Relaxed structures: Sr2Ni6Sn

In Sr2Ni6Sn, every Ni atom was replaced by Cu, Pt or Au. Each began in the structure of Sr2Ni6Sn, and the atoms and the lattice relaxed within its symmetry.

Sr2Ni6Sn (C2/m), relaxed in SOGGA11 (VASP):
{"group": "C2/m", "cell": {"a": 9.957, "b": 5.767, "c": 6.108, "beta": 105.18}, "sites": [["Ni", "4i", 0.1188, 0, 0.64], ["Ni", "8j", 0.149, 0.278, 0.3389], ["Sn", "2a", 0, 0, 0], ["Sr", "4i", 0.1393, 0.5, 0.8298]]}

Sr2Cu6Sn (C2/m), relaxed in PBEsol (our DFT code):
{"group": "C2/m", "cell": {"a": 9.514, "b": 5.625, "c": 6.203, "beta": 102.84}, "sites": [["Cu", "4i", 0.1156, 0, 0.6446], ["Cu", "8j", 0.1409, 0.2765, 0.3524], ["Sn", "2a", 0, 0, 0], ["Sr", "4i", 0.1455, 0.5, 0.8448]]}

Sr2Cu6Sn (C2/m), relaxed in SOGGA11 (VASP):
{"group": "C2/m", "cell": {"a": 10.095, "b": 5.858, "c": 6.418, "beta": 104.22}, "sites": [["Cu", "4i", 0.1156, 0, 0.6392], ["Cu", "8j", 0.1442, 0.2772, 0.3497], ["Sn", "2a", 0, 0, 0], ["Sr", "4i", 0.144, 0.5, 0.8447]]}

Sr2Cu6Sn (C2/m), relaxed in HSE06 (our DFT code):
{"group": "C2/m", "cell": {"a": 9.839, "b": 5.704, "c": 6.347, "beta": 103.6}, "sites": [["Cu", "4i", 0.1141, 0, 0.6467], ["Cu", "8j", 0.1415, 0.2722, 0.3513], ["Sn", "2a", 0, 0, 0], ["Sr", "4i", 0.145, 0.5, 0.8446]]}

Sr2Pt6Sn (C2/m), relaxed in PBEsol (our DFT code):
{"group": "C2/m", "cell": {"a": 9.784, "b": 5.685, "c": 6.493, "beta": 103.4}, "sites": [["Pt", "4i", 0.1147, 0, 0.6706], ["Pt", "8j", 0.1401, 0.2615, 0.3249], ["Sn", "2a", 0, 0, 0], ["Sr", "4i", 0.1431, 0.5, 0.8512]]}

Sr2Pt6Sn (C2/m), relaxed in SOGGA11 (VASP):
{"group": "C2/m", "cell": {"a": 9.896, "b": 5.759, "c": 6.559, "beta": 103.45}, "sites": [["Pt", "4i", 0.1141, 0, 0.667], ["Pt", "8j", 0.1407, 0.2617, 0.3274], ["Sn", "2a", 0, 0, 0], ["Sr", "4i", 0.1428, 0.5, 0.8489]]}

Sr2Pt6Sn (C2/m), relaxed in HSE06 (our DFT code):
{"group": "C2/m", "cell": {"a": 9.92, "b": 5.744, "c": 6.477, "beta": 103.76}, "sites": [["Pt", "4i", 0.1147, 0, 0.6736], ["Pt", "8j", 0.1406, 0.2604, 0.3216], ["Sn", "2a", 0, 0, 0], ["Sr", "4i", 0.1416, 0.5, 0.8467]]}

Sr2Au6Sn (C2/m), relaxed in PBEsol (our DFT code):
{"group": "C2/m", "cell": {"a": 10.489, "b": 6.186, "c": 6.375, "beta": 104.61}, "sites": [["Au", "4i", 0.1217, 0, 0.6691], ["Au", "8j", 0.1382, 0.2751, 0.3217], ["Sn", "2a", 0, 0, 0], ["Sr", "4i", 0.1442, 0.5, 0.8437]]}

Sr2Au6Sn (C2/m), relaxed in SOGGA11 (VASP) (doubtful: it relaxed to a cell whose proportions differ from the given one's by over 8%):
{"group": "C2/m", "cell": {"a": 10.722, "b": 6.222, "c": 6.563, "beta": 105.01}, "sites": [["Au", "4i", 0.1192, 0, 0.6623], ["Au", "8j", 0.1422, 0.2736, 0.3241], ["Sn", "2a", 0, 0, 0], ["Sr", "4i", 0.1427, 0.5, 0.8478]]}

Sr2Au6Sn (C2/m), relaxed in HSE06 (our DFT code):
{"group": "C2/m", "cell": {"a": 10.627, "b": 6.392, "c": 6.355, "beta": 104.69}, "sites": [["Au", "4i", 0.1235, 0, 0.6677], ["Au", "8j", 0.1373, 0.2783, 0.3193], ["Sn", "2a", 0, 0, 0], ["Sr", "4i", 0.1451, 0.5, 0.8387]]}

Sr2Pt6Sn (C2/m), held on the lattice of Sr2Ni6Sn, relaxed in r2SCAN (our DFT code):
{"group": "C2/m", "cell": {"a": 9.548, "b": 5.557, "c": 5.88, "beta": 104.67}, "sites": [["Pt", "4i", 0.1237, 0, 0.6803], ["Pt", "8j", 0.1333, 0.2704, 0.3232], ["Sn", "2a", 0, 0, 0], ["Sr", "4i", 0.147, 0.5, 0.8452]]}

Sr2Pt6Sn (C2/m), held on the lattice of Sr2Ni6Sn, relaxed in PBEsol (our DFT code):
{"group": "C2/m", "cell": {"a": 9.329, "b": 5.459, "c": 5.927, "beta": 103.91}, "sites": [["Pt", "4i", 0.1245, 0, 0.6814], ["Pt", "8j", 0.1312, 0.268, 0.3271], ["Sn", "2a", 0, 0, 0], ["Sr", "4i", 0.1492, 0.5, 0.8537]]}

Sr2Pt6Sn (C2/m), held on the lattice of Sr2Ni6Sn, relaxed in SOGGA11 (VASP):
{"group": "C2/m", "cell": {"a": 9.956, "b": 5.766, "c": 6.109, "beta": 105.17}, "sites": [["Pt", "4i", 0.1194, 0, 0.6701], ["Pt", "8j", 0.1389, 0.2709, 0.3233], ["Sn", "2a", 0, 0, 0], ["Sr", "4i", 0.1435, 0.5, 0.8412]]}

Sr2Pt6Sn (C2/m), held on the lattice of Sr2Ni6Sn, relaxed in HSE06 (our DFT code):
{"group": "C2/m", "cell": {"a": 9.596, "b": 5.518, "c": 5.896, "beta": 104.99}, "sites": [["Pt", "4i", 0.1229, 0, 0.6817], ["Pt", "8j", 0.1344, 0.2684, 0.3227], ["Sn", "2a", 0, 0, 0], ["Sr", "4i", 0.1461, 0.5, 0.8446]]}
